Relaxed structures: Cu2SnS3

Films of Cu2SnS3 with (010) faces were cut to different thicknesses. Each has the bulk's composition, and bare surfaces. The in-plane lattice was held at the bulk's, and all atoms relaxed.

Cu2SnS3 (Cc), relaxed in PBE (Quantum ESPRESSO):
{"group": "Cc", "cell": {"a": 6.71, "b": 11.621, "c": 6.74, "beta": 109.71}, "sites": [["Cu", "4a", 0.0115, 0.2528, 0.5131], ["Cu", "4a", 0.0223, 0.4185, 0.0124], ["S", "4a", 0.114, 0.4155, 0.3763], ["S", "4a", 0.1461, 0.2614, 0.8766], ["S", "4a", 0.152, 0.092, 0.3969], ["Sn", "4a", 0.0014, 0.0924, 0.9958]]}

Cu2SnS3 (Cc), relaxed in PBEsol (CP2K):
{"group": "Cc", "cell": {"a": 6.646, "b": 11.515, "c": 6.673, "beta": 109.75}, "sites": [["Cu", "4a", 0.4755, 0.081, 0.4836], ["Cu", "4a", 0.4926, 0.2476, 0.9929], ["S", "4a", 0.3428, 0.4059, 0.0975], ["S", "4a", 0.3547, 0.2348, 0.6285], ["S", "4a", 0.3899, 0.0843, 0.1231], ["Sn", "4a", 0.4972, 0.4061, 0.5034]]}

The (010) surface of Cu2SnS3 (Cc), 5.8 Å film, relaxed in PBE (Quantum ESPRESSO):
12
Lattice="6.7437 -0.0001 0 -2.2636 6.3206 0 0 0 16.9132" pbc="T T F"
S 0.048 2.388 6.359
S 2.155 5.383 6.391
Sn 6.473 0.114 7.078
Cu 2.014 3.238 7.051
S 3.546 2.128 8.358
Cu -0.935 2.884 8.433
Cu 1.305 6.044 8.48
S -0.958 5.289 8.555
Sn 1.969 3.274 9.835
Cu 6.517 0.077 9.862
S -0.085 2.223 10.522
S 2.288 5.548 10.555

The (010) surface of Cu2SnS3 (Cc), 11.6 Å film, relaxed in PBE (Quantum ESPRESSO) (doubtful: the cells may differ in a second way, such as a distortion that only some of them made, so their differences needn't come from the stated change):
24
Lattice="6.7437 -0.0001 0 -2.2636 6.3206 0 0 0 22.7232" pbc="T T F"
S -0.014 2.427 6.479
S 2.086 5.414 6.49
Sn 4.35 6.312 6.705
Cu 1.945 3.282 7.104
Cu 5.6 3.089 8.344
S 3.48 2.171 8.353
Cu 1.108 6.159 8.421
S -1.058 5.382 8.582
S -0.041 2.17 10.294
Sn 2.321 3.117 10.295
S 2.269 5.565 10.386
Cu 4.507 6.141 10.421
S -1.103 5.565 12.337
Cu 1.135 6.141 12.302
S 3.331 2.17 12.429
Sn -1.051 3.117 12.429
S 2.314 5.382 14.141
Cu 4.48 6.159 14.302
S 0.108 2.171 14.37
Cu 2.229 3.089 14.379
Cu 5.317 3.282 15.619
Sn 0.978 6.312 16.019
S 3.358 2.427 16.244
S -1.286 5.414 16.233

The (010) surface of Cu2SnS3 (Cc), 17.4 Å film, relaxed in PBE (Quantum ESPRESSO):
36
Lattice="6.7437 -0.0001 0 -2.2636 6.3206 0 0 0 28.5331" pbc="T T F"
S -0.01 2.395 6.412
S 2.093 5.361 6.367
Sn 6.365 0.126 7.129
Cu 1.935 3.259 7.064
Cu 5.621 3.047 8.318
Cu 1.223 6.185 8.339
S 3.462 2.196 8.355
S -1 5.367 8.555
S -0.045 2.194 10.302
Sn 2.319 3.133 10.311
Cu 4.481 6.154 10.336
S 2.223 5.578 10.382
S -1.153 5.583 12.321
Cu 1.09 6.168 12.306
Sn -1.07 3.139 12.436
S 3.312 2.181 12.453
S 2.296 5.384 14.133
Cu 4.446 6.235 14.213
Cu 2.205 3.075 14.321
S 0.056 2.224 14.4
S -1.192 5.341 16.08
Sn 1.17 6.299 16.097
S 3.351 2.423 16.212
Cu 5.594 3.008 16.227
S -0.017 2.417 18.151
Cu 2.241 2.994 18.197
S 2.195 5.354 18.231
Sn -2.184 6.293 18.222
S 3.504 2.206 19.979
Cu -1.017 3.024 20.194
S -1.042 5.356 20.178
Cu 1.118 6.208 20.215
Sn 1.861 3.287 21.404
Cu 6.438 0.099 21.469
S 2.231 5.556 22.121
S -0.147 2.201 22.166
